Crystal record: In2GaBi3 (C222)

The starting structure is that of InBi (P4/nmm), with 1/3 of the In replaced by Ga in one ordered arrangement.

How was it computed?
Structure relaxed by PBEsol in the program Quantum ESPRESSO.

Computing times, on virtual CPUs of a shared server
Method | k-points | One run
PBEsol (Quantum ESPRESSO) | 5×5×6 | 6.8 min on 16 CPUs
One run is the wall time to compute the 12-atom cell from scratch, at fixed geometry with those k-points, plus any analysis of its bands, orbitals and charges, which differs between methods.

The density of states is a broadened average over interpolated bands, and can be 20% or more from the value at the Fermi level itself. The k-mesh alone can make changes of about 3% in the density of states, so its trend here is hardly resolved.

Where are the atoms?
data_In2GaBi3
_symmetry_space_group_name_H-M 'C222'
_symmetry_Int_Tables_number 21
_cell_length_a 6.846
_cell_length_b 20.58
_cell_length_c 4.771
_cell_angle_alpha 90
_cell_angle_beta 90
_cell_angle_gamma 90
loop_
_atom_site_label
_atom_site_fract_x
_atom_site_fract_y
_atom_site_fract_z
Ga1 0 0.168 0
In1 0 0.3325 0
In2 0 0 0
In3 0 0.5 0
Bi1 0.2411 0.0869 0.3985
Bi2 0.25 0.25 0.6071

What does the calculation predict?
Formation energy (eV/atom): PBEsol gives 0.015
Volume per atom (Å³): PBEsol gives 28.01
Density of states within 0.4 eV of E_F (states/eV per atom): PBEsol gives 0.37

It has no band gap in PBEsol. The machine-learned potential PET-MAD-S 1.6 has no result, as it relaxes the parent to another structure.